Crystal record: CuIrS2 (P21/m)

The starting structure is a calculated one from the Alexandria database (agm003137433).

How was it computed?
We optimised the atoms and lattice with plane-wave PBEsol in our DFT code, keeping the symmetry. We then ran the hybrid HSE06 (VASP) and r2SCAN (VASP) on the result. For comparison we relaxed it with the machine-learned potential PET-OMat-S.

Computing times, on virtual CPUs of a shared AMD EPYC server
Method | k-points | One run
PBEsol (our DFT code) | 5×7×4 | 31 s on 1 CPU
r2SCAN (VASP) | 5×7×4 | not given
HSE12 (our DFT code) | 3×4×2 | 48 s on 1 CPU
HSE06 (VASP) | 3×4×2 | not given
PET-OMat-S | n/a | under 1 s on 1 CPU
One run is the wall time to compute the 8-atom cell from scratch, at fixed geometry with those k-points, plus any analysis of its bands, orbitals and charges, which differs between methods.

Spin-orbit coupling is left out of the properties listed below, though the crystal holds Ir. The formation energy's elemental references include the S8 molecule.

Where are the atoms?
The crystal is monoclinic (P21/m). Its primitive cell in POSCAR format:
CuIrS2
1.0
6.1698 0 -0.0077
0 3.5592 0
-2.0569 0 6.5191
S Cu Ir
4 2 2
Direct
0.1318 0.75 0.681
0.8682 0.25 0.319
0.3471 0.75 0.3286
0.6529 0.25 0.6714
0.1744 0.75 0.0045
0.8256 0.25 0.9955
0.7486 0.75 0.487
0.2514 0.25 0.513

Ir has 6 S at 2.34 to 2.38 Å.

What does the calculation predict?
Property | Method and value
Band gap (eV) | PBEsol gives 0.72, HSE06 gives 1.87, r2SCAN gives 1.04
Formation energy (eV/atom) | PBEsol gives −0.316, PET-OMat-S gives −0.289
Volume per atom (Å³) | PBEsol gives 17.89, PET-OMat-S gives 18.69
Bulk modulus (GPa) | PBEsol gives 124, PET-OMat-S gives 97
Harmonic-mean electron mass (m_e) | PBEsol gives 0.360, r2SCAN gives 0.377
Shear modulus (GPa) | PBEsol gives 31, PET-OMat-S gives 32
Debye temperature from elasticity (K) | PBEsol gives 264, PET-OMat-S gives 268

In PBEsol the gap is indirect; the valence edge is mainly Ir d and S p.

What is known of its stability?
At 0 K, PBEsol finds no imaginary vibration at the zone centre.